Relaxed structures: Zr2VAl3

In Zr2VAl3, every Al atom was replaced by Ga or In. Each began in the structure of Zr2VAl3, and the atoms and the lattice relaxed within its symmetry.

Zr2VGa3 (R-3m), spin-polarized, relaxed in PBEsol:
{"group": "R-3m", "cell": {"a": 5.243, "c": 12.575}, "sites": [["Ga", "9d", 0, 0.5, 0.5], ["V", "3a", 0, 0, 0], ["Zr", "6c", 0, 0, 0.3708]]}

Zr2VGa3 (R-3m), spin-polarized, relaxed in HSE06:
{"group": "R-3m", "cell": {"a": 5.292, "c": 12.831}, "sites": [["Ga", "9d", 0, 0.5, 0.5], ["V", "3a", 0, 0, 0], ["Zr", "6c", 0, 0, 0.3732]]}

Zr2VIn3 (R-3m), spin-polarized, relaxed in PBEsol:
{"group": "R-3m", "cell": {"a": 5.625, "c": 13.264}, "sites": [["In", "9d", 0, 0.5, 0.5], ["V", "3a", 0, 0, 0], ["Zr", "6c", 0, 0, 0.3714]]}

Zr2VIn3 (R-3m), spin-polarized, relaxed in HSE06:
{"group": "R-3m", "cell": {"a": 5.695, "c": 13.523}, "sites": [["In", "9d", 0, 0.5, 0.5], ["V", "3a", 0, 0, 0], ["Zr", "6c", 0, 0, 0.3727]]}

Zr2VIn3 (R-3m), held on the lattice of Zr2VAl3, spin-polarized, relaxed in r2SCAN:
{"group": "R-3m", "cell": {"a": 5.309, "c": 13.06}, "sites": [["In", "9d", 0, 0.5, 0.5], ["V", "3a", 0, 0, 0], ["Zr", "6c", 0, 0, 0.3726]]}

Zr2VIn3 (R-3m), held on the lattice of Zr2VAl3, spin-polarized, relaxed in PBEsol:
{"group": "R-3m", "cell": {"a": 5.279, "c": 12.869}, "sites": [["In", "9d", 0, 0.5, 0.5], ["V", "3a", 0, 0, 0], ["Zr", "6c", 0, 0, 0.3717]]}

Zr2VIn3 (R-3m), held on the lattice of Zr2VAl3, spin-polarized, relaxed in HSE06:
{"group": "R-3m", "cell": {"a": 5.316, "c": 13.123}, "sites": [["In", "9d", 0, 0.5, 0.5], ["V", "3a", 0, 0, 0], ["Zr", "6c", 0, 0, 0.3729]]}
